Computed properties of Fe2Zn3Ge (P63/mmc)

This crystal was derived from Mn2Cu3Ge (P63/mmc) by replacing Mn by Fe, then replacing Cu by Zn.

How was it computed?
Structure relaxed by PBEsol in the program GPAW. Relaxed separately: the machine-learned potential SevenNet-l3i5 and r2SCAN (VASP).

Computing times, on virtual CPUs of a shared Intel Xeon server
Method | k-points | One run
PBEsol (GPAW) | 8×8×5 | 4.9 min on 8 CPUs
r2SCAN (VASP) | 8×8×5 | not given
SevenNet-l3i5 | n/a | under 1 s on 1 CPU
PBEsol+DMFT (w2dynamics) | 8×8×4 | not given
One run is the wall time to compute the 12-atom cell from scratch, at fixed geometry with those k-points, plus any analysis of its bands, orbitals and charges, which differs between methods. DMFT's k-points and times are for primitive cells, which can have fewer atoms, and one run covers its bands and all the iterations of its loop.

A machine-learned potential finds that this structure, once disturbed, distorts and gains at least 218 meV per atom. The density of states is a broadened average over interpolated bands, and can be 20% or more from the value at the Fermi level itself. Bulk Fe2Zn3Ge was computed with parallel spins. At its relaxed geometry under PBEsol, one antiparallel start ends about 415 meV per magnetic atom higher, and no other order was tried.

Where are the atoms?
{"space_group": "P63/mmc (No. 194)", "abc_angstrom": [4.793, 4.793, 8.01], "angles": [90, 90, 120], "sites": [["Fe", "4f", 0.3333, 0.6667, 0.0656], ["Zn", "6h", 0.3457, 0.1729, 0.25], ["Ge", "2a", 0, 0, 0]]}

What does the calculation predict?
Property | PBEsol | SevenNet-l3i5 | r2SCAN
Formation energy (eV/atom) | 0.232 | 0.164 | 0.241
Spin moment per atom (μB) | 0.81 | n/a | 0.92
Volume per atom (Å³) | 13.28 | 13.98 | 13.83
Bulk modulus (GPa) | n/a | 143 | n/a
Density of states within 0.4 eV of E_F (states/eV per atom) | 0.58 | n/a | 0.39

It has no band gap in PBEsol, and the states at the Fermi level are mainly Fe d. r2SCAN-L in the program VASP has no result, as it failed a test of convergence. Dynamical mean-field theory (PBEsol+DMFT in w2dynamics; U = 6.6 eV and J = 0.82 eV on Fe d) describes the paramagnet at 600 K. Such results depend on U and J. The paramagnet is a metal whose carriers scatter strongly off the large moments of Fe, so no mass enhancement is given. It has unscreened d moments of up to 2.0 μB.

What is known of its stability?
At 0 K, SevenNet-l3i5 finds it unstable, with imaginary vibration at the zone centre (down to 45i cm⁻¹). In PBEsol it is unstable against its elements.